Computed properties of CuAuReCl6 (R3)

This crystal was modelled from AgAuReCl6 (R3; itself made from ReAg2Cl6 by substitution) by replacing Ag by Cu.

Structure relaxed by rev-vdW-DF2 in the program VASP. Also run on that structure: rSCAN (GPAW) and LDA (Quantum ESPRESSO).

Computing times, on virtual CPUs of a shared server
Method | k-points | One run
rev-vdW-DF2 (VASP) | 5×5×5 | not given
LDA (Quantum ESPRESSO) | 5×5×5 | 9.2 min on 6 CPUs
rSCAN (GPAW) | 5×5×5 | not given
One run is the wall time to compute the 9-atom cell from scratch, at fixed geometry with those k-points, plus any analysis of its bands, orbitals and charges, which differs between methods.

A machine-learned potential finds that this structure, once disturbed, distorts and gains at least 24 meV per atom. Spin-orbit coupling is left out of the properties listed below, though the crystal holds Re. The spins were started parallel, and another order may lie lower.

The crystal is trigonal (R3). Its primitive cell in POSCAR format:
CuAuReCl6
1.0
3.1654 1.8275 5.7841
-3.1654 1.8275 5.7841
0 -3.6551 5.7841
Cl Cu Re Au
6 1 1 1
Direct
0.2578 0.8541 0.6262
0.6262 0.2578 0.8541
0.8541 0.6262 0.2578
0.1186 0.4041 0.7331
0.4041 0.7331 0.1186
0.7331 0.1186 0.4041
0.7579 0.7579 0.7579
0.498 0.498 0.498
0.2502 0.2502 0.2502

Cu has 3 Cl at 2.27 Å; Re has 6 Cl at 2.37 to 2.39 Å; Au has 3 Cl at 2.45 Å.

Property | rev-vdW-DF2 | rSCAN | LDA
Band gap (eV) | 0.22 | 0.88 | 0.00
Formation energy (eV/atom) | −0.520 | n/a | n/a
Spin moment per atom (μB) | 0.33 | 0.33 | 0.33
Volume per atom (Å³) | 22.31 | n/a | n/a

The rev-vdW-DF2 gap is so narrow that the bands may be crossed or inverted.